Magnetic moments of La4FeZnO8 (P1)

The starting structure is that of LiLa4CoO8 (Cmmm), with Co replaced by Fe, and Li replaced by Zn.

VASP relaxed the atoms and the lattice in PBE+U, with PBE PAW potentials (O, Fe_pv, Zn, La), a 520 eV cutoff, Gaussian smearing of 0.05 eV, U = 5.3 eV on Fe d and 5×5×4 k-points along the computed cell's own vectors. r2SCAN was run once at that geometry, with no U, from the same starting spins. The spins are collinear and spin–orbit coupling is left out, so no moment has an orbital part. An atom's moment is the part within a sphere round it, so the atoms' moments needn't add up to the cell's. In a test, such moments on V to Ni lay typically 0.2 to 0.4 μB from measured ordered moments. In a test, a search of spin orders like the one below ended with antiparallel spins for three in four known antiferromagnets, and with parallel ones for seven in eight ferromagnets.

Computing times, on virtual CPUs of a shared Intel Xeon server
Method | k-points | Work | Runs | Total CPU time
PBE+U (VASP) | 5×5×4 | 1 cell of 14 atoms, relaxed | 49 | 41 h
r2SCAN (VASP) | 5×5×4 | 1 cell of 14 atoms, fixed geometry | 1 | 94 min
A total includes any relaxation, mostly from another method's geometry, and further runs for band edges, spin states, other properties or references, whose cells and meshes can differ.

The PBE+U formation energy is against the pure elements, each relaxed by the same method but with no U on Fe. It includes the fitted corrections of Wang et al. (2021) that the Materials Project uses: −0.687 eV for each O and −2.256 eV for each Fe. In a test on known compounds, such values lay typically 0.05 eV per atom from measured enthalpies, and over 0.18 in one case of ten. It doesn't show whether the crystal is stable against other compounds.

The crystal is triclinic (P1). Its 14-atom cell in JSON:
{"lattice_angstrom": [[2.7695, -6.2673, 0.0111], [2.8045, 6.2826, 0.0019], [0.0129, -0.004, 5.8419]], "species": ["O", "O", "O", "O", "O", "O", "O", "O", "Fe", "Zn", "La", "La", "La", "La"], "fractional": [[0.7257, 0.3518, 0.5858], [0.3442, 0.7128, 0.4111], [0.835, 0.2002, 0.0808], [0.2187, 0.8491, 0.914], [0.7584, 0.7088, 0.2353], [0.2553, 0.2111, 0.2653], [0.2247, 0.2694, 0.7505], [0.7237, 0.7692, 0.7408], [0.996, 0.996, 0.9982], [0.4918, 0.4953, 0.4967], [0.356, 0.6321, 0.0141], [0.6186, 0.3388, 0.9803], [0.1173, 0.8385, 0.515], [0.8493, 0.1257, 0.4812]]}

Spin moments in μB, in the same order of atoms:
PBE+U: 0.00 0.00 0.02 0.02 0.03 0.03 0.04 0.03 3.70 0.02 0.00 0.00 0.00 0.00
r2SCAN: 0.00 0.00 0.04 0.04 0.06 0.06 0.07 0.05 3.57 0.03 −0.01 −0.01 0.00 0.00

Net spin moment of the 14-atom cell: PBE+U gives 4.00 μB, r2SCAN gives 4.00 μB
Formation energy: PBE+U gives −3.155 eV/atom
Volume: PBE+U gives 14.59 Å³ per atom

In PBE+U the state given has parallel spins, and a gap at the computed k-points. Its spins started with sizes of 5 μB on Fe. The crystal was first relaxed from a start with parallel spins, and two other patterns of signs were then tried at that geometry. The first state was taken further. The nearest other had antiparallel spins that cancel, and lay within 1 meV per atom of Fe of it, above or below. So small a difference leaves the true order open. While the symmetry was kept, the lowest of these states had partly filled d levels and no gap. So it was relaxed again with no symmetry, which lets the d orbitals fill otherwise. That lowered it by 101 meV per atom, and gave the structure and values here. The orders weren't compared again. Any distortions of under 0.02 Å were then averaged out. The crystal started in the space group Cmmm and ended in P1. That change may belong to this one state at 0 K, and need not be seen in a sample.